Relaxed structures: Rb2Ag2SeTe

One point defect at a time was put into Rb2Ag2SeTe: Ag-on-Te antisite; Rb interstitial; Ag interstitial. The perfect cell has 24 atoms. Its lattice was held, and the atoms relaxed.

A neutral Ag-on-Te antisite in Rb2Ag2SeTe (P-6m2), 24-atom cell, spin-polarized, relaxed in r2SCAN:
{"group": "P-6m2", "cell": {"a": 9.409, "c": 10.064}, "sites": [["Ag", "1d", "1/3", "2/3", 0.5], ["Ag", "1e", "2/3", "1/3", 0], ["Ag", "1f", "2/3", "1/3", 0.5], ["Ag", "3j", 0.1666, 0.3333, 0], ["Ag", "3k", 0.3343, 0.1672, 0.5], ["Rb", "2g", 0, 0, 0.2374], ["Rb", "6n", 0.0006, 0.5003, 0.2379], ["Se", "1c", "1/3", "2/3", 0], ["Se", "3j", 0.3337, 0.1668, 0], ["Te", "3k", 0.167, 0.334, 0.5]]}

A neutral Ag-on-Te antisite in Rb2Ag2SeTe (P-6m2), 24-atom cell, spin-polarized, relaxed in PBEsol:
{"group": "P-6m2", "cell": {"a": 9.259, "c": 10.052}, "sites": [["Ag", "1a", 0, 0, 0], ["Ag", "1b", 0, 0, 0.5], ["Ag", "1f", "2/3", "1/3", 0.5], ["Ag", "3j", 0.5001, 0.0002, 0], ["Ag", "3k", 0.1673, 0.3346, 0.5], ["Rb", "2h", "1/3", "2/3", 0.2371], ["Rb", "6n", 0.3333, 0.1667, 0.2386], ["Se", "1e", "2/3", "1/3", 0], ["Se", "3j", 0.1665, 0.3331, 0], ["Te", "3k", 0.5006, 0.0011, 0.5]]}

A neutral Rb interstitial in Rb2Ag2SeTe (P-6m2), 24-atom cell, relaxed in r2SCAN:
{"group": "P3m1", "cell": {"a": 9.409, "c": 10.064}, "sites": [["Ag", "1a", 0, 0, 0.5667], ["Ag", "1b", "1/3", "2/3", 0.9715], ["Ag", "3d", 0.3287, 0.1644, 0.9868], ["Ag", "3d", 0.5022, 0.0044, 0.4937], ["Rb", "1a", 0, 0, 0.2521], ["Rb", "1c", "2/3", "1/3", 0.2244], ["Rb", "1c", "2/3", "1/3", 0.7514], ["Rb", "3d", 0.1733, 0.3467, 0.7527], ["Rb", "3d", 0.1963, 0.3926, 0.2242], ["Se", "1a", 0, 0, 0.9379], ["Se", "3d", 0.5008, 0.0016, 0.9886], ["Te", "1b", "1/3", "2/3", 0.5023], ["Te", "3d", 0.3276, 0.1638, 0.4853]]}

A neutral Rb interstitial in Rb2Ag2SeTe (P-6m2), 24-atom cell, relaxed in PBEsol:
{"group": "P3m1", "cell": {"a": 9.259, "c": 10.052}, "sites": [["Ag", "1a", 0, 0, 0.5633], ["Ag", "1b", "1/3", "2/3", 0.9724], ["Ag", "3d", 0.3287, 0.1644, 0.9877], ["Ag", "3d", 0.5021, 0.0043, 0.4935], ["Rb", "1a", 0, 0, 0.2508], ["Rb", "1c", "2/3", "1/3", 0.225], ["Rb", "1c", "2/3", "1/3", 0.7506], ["Rb", "3d", 0.173, 0.3461, 0.7526], ["Rb", "3d", 0.1972, 0.3944, 0.2251], ["Se", "1a", 0, 0, 0.9392], ["Se", "3d", 0.501, 0.0019, 0.989], ["Te", "1b", "1/3", "2/3", 0.5033], ["Te", "3d", 0.3271, 0.1635, 0.484]]}

A neutral Ag interstitial in Rb2Ag2SeTe (P-6m2), 24-atom cell, relaxed in r2SCAN:
25
Lattice="9.4088 0 0 -4.7044 8.1482 0 0 0 10.064" pbc="T T T"
Se 7.107 1.29 0.008
Ag 0.065 2.591 0.003
Se 4.764 5.347 0.008
Ag -2.334 6.746 0.003
Se 2.411 1.284 0.144
Ag 4.813 2.67 0.212
Rb -2.231 4.036 2.391
Rb 2.35 4.078 2.375
Rb 0.096 7.981 2.375
Rb 4.717 8.047 2.387
Te 4.804 2.665 4.729
Ag 2.447 1.304 4.848
Ag 7.114 1.239 5.009
Ag 4.724 5.379 5.009
Te 0.064 2.589 5.055
Ag -0.075 5.28 5.143
Te -2.336 6.747 5.055
Te 2.325 6.666 5.329
Rb 4.57 0.507 7.648
Rb 2.818 3.542 7.648
Rb 7.086 3.983 7.669
Ag 0.947 5.87 7.668
Rb -4.626 8.085 7.686
Ag 2.476 6.753 9.891
Se 0.004 5.326 10.003

A neutral Ag interstitial in Rb2Ag2SeTe (P-6m2), 24-atom cell, relaxed in PBEsol:
25
Lattice="9.2589 0 0 -4.6294 8.0184 0 0 0 10.0519" pbc="T T T"
Se 7.004 1.269 0.008
Se 4.693 5.27 0.008
Se 2.383 1.269 0.133
Ag 4.739 2.629 0.195
Rb -2.195 3.971 2.394
Rb 2.316 4.013 2.378
Rb 0.096 7.857 2.378
Rb 4.647 7.922 2.379
Te 4.726 2.622 4.706
Ag 2.407 1.283 4.848
Ag 6.992 1.208 5.011
Te 0.056 2.54 5.047
Ag 4.635 5.291 5.011
Te -2.309 6.637 5.047
Ag -0.078 5.194 5.14
Te 2.277 6.553 5.376
Rb 4.509 0.513 7.628
Rb 2.791 3.488 7.628
Rb 6.972 3.919 7.655
Ag 0.898 5.757 7.664
Rb -4.544 7.961 7.672
Ag 2.425 6.639 9.876
Se 0.015 5.247 9.988
Ag 0.07 2.556 10.05
Ag -2.288 6.641 10.05
